Triclinic TaWNb8 from first principles

TaWNb8 was modelled from WMo4 (C2/m) by replacing Mo by Nb, then replacing 50% of the W by Ta in an ordered pattern.

The geometry is from PBEsol (420 eV cutoff) under symmetry constraints. Values from the hybrid HSE06 and the machine-learned potential MACE-MPA-0 follow a separate relaxation.

Computing times, on virtual CPUs of a shared AMD EPYC server
Method | k-points | One run
PBEsol | 7×7×5 | 1.9 min on 1 CPU
r2SCAN | 7×7×5 | 97 s on 1 CPU
HSE06 | 7×7×5 | 82 s on 8 CPUs
MACE-MPA-0 | n/a | under 1 s on 1 CPU
One run is the wall time to compute the 10-atom cell from scratch, at fixed geometry with those k-points, plus any analysis of its bands, orbitals and charges, which differs between methods.

HSE06 tends to make a metal's bands too wide and its moments too large, so a GGA is often nearer to measurement. The density of states is a broadened average over interpolated bands, and can be 20% or more from the value at the Fermi level itself.

Formation energy (eV/atom): PBEsol gives −0.017, HSE06 gives −0.015, MACE-MPA-0 gives −0.015
Volume per atom (Å³): PBEsol gives 17.32, HSE06 gives 17.62, MACE-MPA-0 gives 18.04
Bulk modulus (GPa): PBEsol gives 195, MACE-MPA-0 gives 188
Density of states within 0.4 eV of E_F (states/eV per atom): PBEsol gives 1.25, HSE06 gives 0.99
Shear modulus (GPa): PBEsol gives 42, MACE-MPA-0 gives 21

It has no band gap in PBEsol, and the states at the Fermi level are mainly Nb d. It has none in HSE06 either.

At 0 K, PBEsol finds no imaginary vibration at the zone centre. Its PBEsol energy of mixing from WNb4 and TaNb4 in the C2/m structure is −5 meV/atom.

data_TaWNb8
_symmetry_space_group_name_H-M 'P-1'
_symmetry_Int_Tables_number 2
_cell_length_a 5.395
_cell_length_b 5.41
_cell_length_c 7.161
_cell_angle_alpha 77.94
_cell_angle_beta 69.49
_cell_angle_gamma 62.38
loop_
_atom_site_label
_atom_site_fract_x
_atom_site_fract_y
_atom_site_fract_z
Nb1 0.5024 0.2988 0.3946
Nb2 0.0004 0.7991 0.4013
Nb3 0.5057 0.104 0.8026
Nb4 0.0036 0.4063 0.1976
Ta1 0 0 0
W1 0.5 0.5 0